Relaxed structures: NiPdAg2O4

Biaxial strain was applied to NiPdAg2O4 in the (001) plane. Positive strain is tensile. Indices refer to the conventional cell of the ordered crystal (P2/m). The atoms and the rest of the lattice relaxed, so that the only stress is the imposed one.

NiPdAg2O4 (P2/m), relaxed in BEEF-vdW (VASP):
{"group": "P2/m", "cell": {"a": 6.277, "b": 2.94, "c": 6.424, "beta": 115.86}, "sites": [["Ag", "1a", 0, 0, 0], ["Ag", "1d", 0.5, 0, 0], ["Ni", "1c", 0, 0, 0.5], ["O", "2m", 0.359, 0, 0.2598], ["O", "2n", 0.2136, 0.5, 0.5844], ["Pd", "1h", 0.5, 0.5, 0.5]]}

NiPdAg2O4 (P2/m), relaxed in PBEsol+U (VASP):
{"group": "P2/m", "cell": {"a": 6.053, "b": 2.865, "c": 6.267, "beta": 115.83}, "sites": [["Ag", "1a", 0, 0, 0], ["Ag", "1d", 0.5, 0, 0], ["Ni", "1c", 0, 0, 0.5], ["O", "2m", 0.3566, 0, 0.2596], ["O", "2n", 0.2175, 0.5, 0.5862], ["Pd", "1h", 0.5, 0.5, 0.5]]}

NiPdAg2O4 (P2/m), relaxed in r2SCAN+rVV10 (our DFT code):
{"group": "P2/m", "cell": {"a": 6.082, "b": 2.863, "c": 6.263, "beta": 114.93}, "sites": [["Ag", "1a", 0, 0, 0], ["Ag", "1d", 0.5, 0, 0], ["Ni", "1c", 0, 0, 0.5], ["O", "2m", 0.3555, 0, 0.2607], ["O", "2n", 0.2163, 0.5, 0.591], ["Pd", "1h", 0.5, 0.5, 0.5]]}

NiPdAg2O4 (P2/m), relaxed in PBE0 (our DFT code):
{"group": "P2/m", "cell": {"a": 6.121, "b": 2.897, "c": 6.313, "beta": 116.33}, "sites": [["Ag", "1a", 0, 0, 0], ["Ag", "1d", 0.5, 0, 0], ["Ni", "1c", 0, 0, 0.5], ["O", "2m", 0.3602, 0, 0.2666], ["O", "2n", 0.2174, 0.5, 0.5765], ["Pd", "1h", 0.5, 0.5, 0.5]]}

NiPdAg2O4 (P2/m), relaxed in vdW-DF-cx (SIESTA):
{"group": "P2/m", "cell": {"a": 6.094, "b": 2.882, "c": 6.257, "beta": 114.4}, "sites": [["Ag", "1a", 0, 0, 0], ["Ag", "1d", 0.5, 0, 0], ["Ni", "1c", 0, 0, 0.5], ["O", "2m", 0.3551, 0, 0.2606], ["O", "2n", 0.2159, 0.5, 0.5967], ["Pd", "1h", 0.5, 0.5, 0.5]]}

NiPdAg2O4 (P2/m), -1% biaxial strain in the (001) plane, relaxed in r2SCAN (our DFT code):
{"group": "P2/m", "cell": {"a": 6.06, "b": 2.846, "c": 6.325, "beta": 114.48}, "sites": [["Ag", "1a", 0, 0, 0], ["Ag", "1d", 0.5, 0, 0], ["Ni", "1c", 0, 0, 0.5], ["O", "2m", 0.3549, 0, 0.2617], ["O", "2n", 0.2166, 0.5, 0.5932], ["Pd", "1h", 0.5, 0.5, 0.5]]}

NiPdAg2O4 (P2/m), -1% biaxial strain in the (001) plane, relaxed in PBEsol (our DFT code):
{"group": "P2/m", "cell": {"a": 6.051, "b": 2.841, "c": 6.29, "beta": 114.95}, "sites": [["Ag", "1a", 0, 0, 0], ["Ag", "1d", 0.5, 0, 0], ["Ni", "1c", 0, 0, 0.5], ["O", "2m", 0.3568, 0, 0.2579], ["O", "2n", 0.2153, 0.5, 0.5896], ["Pd", "1h", 0.5, 0.5, 0.5]]}

NiPdAg2O4 (P2/m), -1% biaxial strain in the (001) plane, relaxed in r2SCAN+rVV10 (our DFT code):
{"group": "P2/m", "cell": {"a": 6.021, "b": 2.834, "c": 6.283, "beta": 114.04}, "sites": [["Ag", "1a", 0, 0, 0], ["Ag", "1d", 0.5, 0, 0], ["Ni", "1c", 0, 0, 0.5], ["O", "2m", 0.3531, 0, 0.2618], ["O", "2n", 0.2173, 0.5, 0.5973], ["Pd", "1h", 0.5, 0.5, 0.5]]}

NiPdAg2O4 (P2/m), -1% biaxial strain in the (001) plane, relaxed in PBE0 (our DFT code):
{"group": "P2/m", "cell": {"a": 6.059, "b": 2.867, "c": 6.329, "beta": 115.49}, "sites": [["Ag", "1a", 0, 0, 0], ["Ag", "1d", 0.5, 0, 0], ["Ni", "1c", 0, 0, 0.5], ["O", "2m", 0.3572, 0, 0.2677], ["O", "2n", 0.2198, 0.5, 0.5846], ["Pd", "1h", 0.5, 0.5, 0.5]]}

NiPdAg2O4 (P2/m), -1% biaxial strain in the (001) plane, relaxed in vdW-DF-cx (SIESTA):
{"group": "P2/m", "cell": {"a": 6.037, "b": 2.853, "c": 6.274, "beta": 113.46}, "sites": [["Ag", "1a", 0, 0, 0], ["Ag", "1d", 0.5, 0, 0], ["Ni", "1c", 0, 0, 0.5], ["O", "2m", 0.3527, 0, 0.2617], ["O", "2n", 0.2166, 0.5, 0.6029], ["Pd", "1h", 0.5, 0.5, 0.5]]}

NiPdAg2O4 (P2/m), +1% biaxial strain in the (001) plane, relaxed in r2SCAN (our DFT code):
{"group": "P2/m", "cell": {"a": 6.183, "b": 2.904, "c": 6.287, "beta": 116.21}, "sites": [["Ag", "1a", 0, 0, 0], ["Ag", "1d", 0.5, 0, 0], ["Ni", "1c", 0, 0, 0.5], ["O", "2m", 0.3594, 0, 0.2596], ["O", "2n", 0.2137, 0.5, 0.5801], ["Pd", "1h", 0.5, 0.5, 0.5]]}

NiPdAg2O4 (P2/m), +1% biaxial strain in the (001) plane, relaxed in PBEsol (our DFT code):
{"group": "P2/m", "cell": {"a": 6.174, "b": 2.898, "c": 6.248, "beta": 116.74}, "sites": [["Ag", "1a", 0, 0, 0], ["Ag", "1d", 0.5, 0, 0], ["Ni", "1c", 0, 0, 0.5], ["O", "2m", 0.3611, 0, 0.2558], ["O", "2n", 0.2118, 0.5, 0.576], ["Pd", "1h", 0.5, 0.5, 0.5]]}

NiPdAg2O4 (P2/m), +1% biaxial strain in the (001) plane, relaxed in r2SCAN+rVV10 (our DFT code):
{"group": "P2/m", "cell": {"a": 6.143, "b": 2.891, "c": 6.245, "beta": 115.82}, "sites": [["Ag", "1a", 0, 0, 0], ["Ag", "1d", 0.5, 0, 0], ["Ni", "1c", 0, 0, 0.5], ["O", "2m", 0.3578, 0, 0.2597], ["O", "2n", 0.2149, 0.5, 0.5845], ["Pd", "1h", 0.5, 0.5, 0.5]]}

NiPdAg2O4 (P2/m), +1% biaxial strain in the (001) plane, relaxed in PBE0 (our DFT code):
{"group": "P2/m", "cell": {"a": 6.182, "b": 2.925, "c": 6.299, "beta": 117.16}, "sites": [["Ag", "1a", 0, 0, 0], ["Ag", "1d", 0.5, 0, 0], ["Ni", "1c", 0, 0, 0.5], ["O", "2m", 0.363, 0, 0.2655], ["O", "2n", 0.2147, 0.5, 0.5678], ["Pd", "1h", 0.5, 0.5, 0.5]]}

NiPdAg2O4 (P2/m), +1% biaxial strain in the (001) plane, relaxed in vdW-DF-cx (SIESTA):
{"group": "P2/m", "cell": {"a": 6.158, "b": 2.911, "c": 6.236, "beta": 115.35}, "sites": [["Ag", "1a", 0, 0, 0], ["Ag", "1d", 0.5, 0, 0], ["Ni", "1c", 0, 0, 0.5], ["O", "2m", 0.3573, 0, 0.2594], ["O", "2n", 0.2147, 0.5, 0.5901], ["Pd", "1h", 0.5, 0.5, 0.5]]}

NiPdAg2O4 (P2/m), +2% biaxial strain in the (001) plane, relaxed in r2SCAN (our DFT code):
{"group": "P2/m", "cell": {"a": 6.244, "b": 2.932, "c": 6.269, "beta": 117.08}, "sites": [["Ag", "1a", 0, 0, 0], ["Ag", "1d", 0.5, 0, 0], ["Ni", "1c", 0, 0, 0.5], ["O", "2m", 0.3615, 0, 0.2586], ["O", "2n", 0.2118, 0.5, 0.5734], ["Pd", "1h", 0.5, 0.5, 0.5]]}

NiPdAg2O4 (P2/m), +2% biaxial strain in the (001) plane, relaxed in PBEsol (our DFT code):
{"group": "P2/m", "cell": {"a": 6.227, "b": 2.927, "c": 6.235, "beta": 117.62}, "sites": [["Ag", "1a", 0, 0, 0], ["Ag", "1c", 0, 0, 0.5], ["Ni", "1d", 0.5, 0, 0], ["O", "2m", 0.2548, 0, 0.363], ["O", "2n", 0.431, 0.5, 0.7905], ["Pd", "1h", 0.5, 0.5, 0.5]]}

NiPdAg2O4 (P2/m), +2% biaxial strain in the (001) plane, relaxed in BEEF-vdW (VASP):
{"group": "P2/m", "cell": {"a": 6.386, "b": 2.999, "c": 6.403, "beta": 117.52}, "sites": [["Ag", "1a", 0, 0, 0], ["Ag", "1c", 0, 0, 0.5], ["Ni", "1d", 0.5, 0, 0], ["O", "2m", 0.2577, 0, 0.3628], ["O", "2n", 0.4281, 0.5, 0.7902], ["Pd", "1h", 0.5, 0.5, 0.5]]}

NiPdAg2O4 (P2/m), +2% biaxial strain in the (001) plane, relaxed in PBEsol+U (VASP):
{"group": "P2/m", "cell": {"a": 6.174, "b": 2.922, "c": 6.226, "beta": 117.53}, "sites": [["Ag", "1a", 0, 0, 0], ["Ag", "1d", 0.5, 0, 0], ["Ni", "1c", 0, 0, 0.5], ["O", "2m", 0.3612, 0, 0.2574], ["O", "2n", 0.2138, 0.5, 0.5725], ["Pd", "1h", 0.5, 0.5, 0.5]]}

NiPdAg2O4 (P2/m), +2% biaxial strain in the (001) plane, relaxed in r2SCAN+rVV10 (our DFT code):
{"group": "P2/m", "cell": {"a": 6.204, "b": 2.92, "c": 6.226, "beta": 116.7}, "sites": [["Ag", "1a", 0, 0, 0], ["Ag", "1d", 0.5, 0, 0], ["Ni", "1c", 0, 0, 0.5], ["O", "2m", 0.3599, 0, 0.2586], ["O", "2n", 0.2132, 0.5, 0.5779], ["Pd", "1h", 0.5, 0.5, 0.5]]}

NiPdAg2O4 (P2/m), +2% biaxial strain in the (001) plane, relaxed in PBE0 (our DFT code):
{"group": "P2/m", "cell": {"a": 6.244, "b": 2.954, "c": 6.284, "beta": 118.0}, "sites": [["Ag", "1a", 0, 0, 0], ["Ag", "1d", 0.5, 0, 0], ["Ni", "1c", 0, 0, 0.5], ["O", "2m", 0.3661, 0, 0.2645], ["O", "2n", 0.2109, 0.5, 0.5577], ["Pd", "1h", 0.5, 0.5, 0.5]]}

NiPdAg2O4 (P2/m), +2% biaxial strain in the (001) plane, relaxed in vdW-DF-cx (SIESTA):
{"group": "P2/m", "cell": {"a": 6.215, "b": 2.939, "c": 6.218, "beta": 116.29}, "sites": [["Ag", "1a", 0, 0, 0], ["Ag", "1c", 0, 0, 0.5], ["Ni", "1d", 0.5, 0, 0], ["O", "2m", 0.2583, 0, 0.3595], ["O", "2n", 0.4169, 0.5, 0.7869], ["Pd", "1h", 0.5, 0.5, 0.5]]}

NiPdAg2O4 (P2/m), +2% biaxial strain in the (001) plane, other dimensions held, relaxed in r2SCAN (our DFT code):
{"group": "P2/m", "cell": {"a": 6.244, "b": 2.932, "c": 6.329, "beta": 115.8}, "sites": [["Ag", "1a", 0, 0, 0], ["Ag", "1d", 0.5, 0, 0], ["Ni", "1c", 0, 0, 0.5], ["O", "2m", 0.3611, 0, 0.2608], ["O", "2n", 0.2108, 0.5, 0.5747], ["Pd", "1h", 0.5, 0.5, 0.5]]}

NiPdAg2O4 (P2/m), +2% biaxial strain in the (001) plane, other dimensions held, relaxed in PBEsol (our DFT code):
{"group": "P2/m", "cell": {"a": 6.235, "b": 2.927, "c": 6.293, "beta": 116.3}, "sites": [["Ag", "1a", 0, 0, 0], ["Ag", "1d", 0.5, 0, 0], ["Ni", "1c", 0, 0, 0.5], ["O", "2m", 0.3625, 0, 0.257], ["O", "2n", 0.2084, 0.5, 0.5693], ["Pd", "1h", 0.5, 0.5, 0.5]]}

NiPdAg2O4 (P2/m), +2% biaxial strain in the (001) plane, other dimensions held, relaxed in r2SCAN+rVV10 (our DFT code):
{"group": "P2/m", "cell": {"a": 6.204, "b": 2.92, "c": 6.287, "beta": 115.38}, "sites": [["Ag", "1a", 0, 0, 0], ["Ag", "1d", 0.5, 0, 0], ["Ni", "1c", 0, 0, 0.5], ["O", "2m", 0.3595, 0, 0.2608], ["O", "2n", 0.2119, 0.5, 0.5789], ["Pd", "1h", 0.5, 0.5, 0.5]]}

NiPdAg2O4 (P2/m), +2% biaxial strain in the (001) plane, other dimensions held, relaxed in PBE0 (our DFT code):
{"group": "P2/m", "cell": {"a": 6.243, "b": 2.954, "c": 6.339, "beta": 116.76}, "sites": [["Ag", "1a", 0, 0, 0], ["Ag", "1d", 0.5, 0, 0], ["Ni", "1c", 0, 0, 0.5], ["O", "2m", 0.3654, 0, 0.2668], ["O", "2n", 0.2113, 0.5, 0.5611], ["Pd", "1h", 0.5, 0.5, 0.5]]}

NiPdAg2O4 (P2/m), +2% biaxial strain in the (001) plane, other dimensions held, relaxed in vdW-DF-cx (SIESTA):
{"group": "P2/m", "cell": {"a": 6.219, "b": 2.939, "c": 6.281, "beta": 114.91}, "sites": [["Ag", "1a", 0, 0, 0], ["Ag", "1d", 0.5, 0, 0], ["Ni", "1c", 0, 0, 0.5], ["O", "2m", 0.3588, 0, 0.2606], ["O", "2n", 0.2115, 0.5, 0.5838], ["Pd", "1h", 0.5, 0.5, 0.5]]}
